Relaxed structures: PdAuAg2Sn6

In PdAuAg2Sn6, every Sn atom was replaced by Si, Ga, In or Bi. Each began in the structure of PdAuAg2Sn6, and the atoms and the lattice relaxed within its symmetry.

PdAuAg2Si6 (P2), unstable to distortion according to a learned potential, relaxed in PBEsol (GPAW):
{"group": "P2", "cell": {"a": 5.443, "b": 5.624, "c": 5.949, "beta": 115.68}, "sites": [["Ag", "2e", 0.2404, 0.3657, 0.2961], ["Au", "1a", 0, 0.9654, 0], ["Pd", "1c", 0.5, 0.4671, 0], ["Si", "2e", 0.1091, 0.7005, 0.7217], ["Si", "2e", 0.2126, 0.157, 0.7043], ["Si", "2e", 0.4611, 0.8105, 0.2888]]}

PdAuAg2Ga6 (P2), unstable to distortion according to a learned potential, relaxed in PBEsol (GPAW):
{"group": "P2", "cell": {"a": 5.181, "b": 5.716, "c": 5.939, "beta": 94.52}, "sites": [["Ag", "2e", 0.1784, 0.7041, 0.6893], ["Au", "1a", 0, 0.0726, 0], ["Ga", "2e", 0.1815, 0.3534, 0.3171], ["Ga", "2e", 0.3239, 0.7881, 0.2159], ["Ga", "2e", 0.3317, 0.1523, 0.6901], ["Pd", "1c", 0.5, 0.4316, 0]]}

PdAuAg2In6 (P2), unstable to distortion according to a learned potential, relaxed in PBEsol (GPAW):
{"group": "P2", "cell": {"a": 5.845, "b": 6.058, "c": 6.477, "beta": 108.85}, "sites": [["Ag", "2e", 0.2952, 0.322, 0.303], ["Au", "1a", 0, 0.0285, 0], ["In", "2e", 0.0782, 0.6712, 0.7426], ["In", "2e", 0.2224, 0.1911, 0.7074], ["In", "2e", 0.4183, 0.8081, 0.2618], ["Pd", "1c", 0.5, 0.4867, 0]]}

PdAuAg2Bi6 (P2), unstable to distortion according to a learned potential, relaxed in PBEsol (GPAW):
{"group": "P2", "cell": {"a": 6.442, "b": 6.609, "c": 6.595, "beta": 114.46}, "sites": [["Ag", "2e", 0.3079, 0.3258, 0.2862], ["Au", "1a", 0, 0.0277, 0], ["Bi", "2e", 0.0402, 0.6429, 0.7482], ["Bi", "2e", 0.232, 0.1918, 0.7306], ["Bi", "2e", 0.4379, 0.8246, 0.2474], ["Pd", "1c", 0.5, 0.5021, 0]]}

PdAuAg2In6 (P2), held on the lattice of PdAuAg2Sn6, relaxed in r2SCAN (VASP):
{"group": "P2", "cell": {"a": 5.962, "b": 6.524, "c": 6.641, "beta": 114.79}, "sites": [["Ag", "2e", 0.3006, 0.3222, 0.2799], ["Au", "1a", 0, 0.0084, 0], ["In", "2e", 0.0391, 0.6629, 0.7428], ["In", "2e", 0.2152, 0.1971, 0.7267], ["In", "2e", 0.4601, 0.8121, 0.2635], ["Pd", "1c", 0.5, 0.503, 0]]}

PdAuAg2In6 (P2), held on the lattice of PdAuAg2Sn6, relaxed in PBEsol (GPAW):
{"group": "P2", "cell": {"a": 5.914, "b": 6.492, "c": 6.489, "beta": 114.67}, "sites": [["Ag", "2e", 0.2983, 0.3223, 0.2822], ["Au", "1a", 0, 0.0101, 0], ["In", "2e", 0.0351, 0.6588, 0.7454], ["In", "2e", 0.2195, 0.1969, 0.7251], ["In", "2e", 0.4635, 0.8158, 0.2621], ["Pd", "1c", 0.5, 0.5025, 0]]}
